Crystal record: Cu2Ag2In (Cm)

This crystal was modelled from Ag4In (I4/m) by replacing 50% of the Ag by Cu in an ordered pattern.

The geometry is from r2SCAN (500 eV cutoff) under symmetry constraints. Values from the hybrid HSE06, PBEsol and the machine-learned potential PET-OMAD-S follow a separate relaxation.

Computing times, on virtual CPUs of a shared AMD EPYC server
Method | k-points | One run
r2SCAN | 10×10×10 | 3.6 min on 1 CPU
PBEsol | 10×10×10 | 2.1 min on 1 CPU
r2SCAN+D4 | 10×10×10 | 1.9 min on 1 CPU
HSE06 | 8×8×8 | 86 s on 6 CPUs
PET-OMAD-S | n/a | under 1 s on 1 CPU
One run is the wall time to compute the 5-atom cell from scratch, at fixed geometry with those k-points, plus any analysis of its bands, orbitals and charges, which differs between methods.

HSE06 tends to make a metal's bands too wide and its moments too large, so a GGA is often nearer to measurement. The density of states is a broadened average over interpolated bands, and can be 20% or more from the value at the Fermi level itself.

The crystal is monoclinic (Cm). Its primitive cell in JSON:
{"lattice_angstrom": [[-2.695, 3.1195, 2.1168], [2.695, -3.1195, 2.1168], [3.0053, 3.4281, -2.1168]], "species": ["Ag", "Ag", "Cu", "Cu", "In"], "fractional": [[0.198, 0.4004, 0.5984], [0.4105, 0.8234, 0.2339], [0.7904, 0.5876, 0.378], [0.6093, 0.2093, 0.8186], [0.9918, 0.9793, 0.9711]]}

At 0 K, r2SCAN finds no imaginary vibration at the zone centre. In r2SCAN it is unstable against its elements.

Property | Method and value
Formation energy (eV/atom) | r2SCAN gives 0.052, HSE06 gives −0.006, PBEsol gives 0.036, PET-OMAD-S gives 0.040
Volume per atom (Å³) | r2SCAN gives 15.76, HSE06 gives 16.20, PBEsol gives 15.38, PET-OMAD-S gives 15.37
Bulk modulus (GPa) | PBEsol gives 121, PET-OMAD-S gives 112
Density of states within 0.4 eV of E_F (states/eV per atom) | r2SCAN gives 0.27, HSE06 gives 0.24, PBEsol gives 0.28

It has no band gap in r2SCAN. It has none in HSE06 either.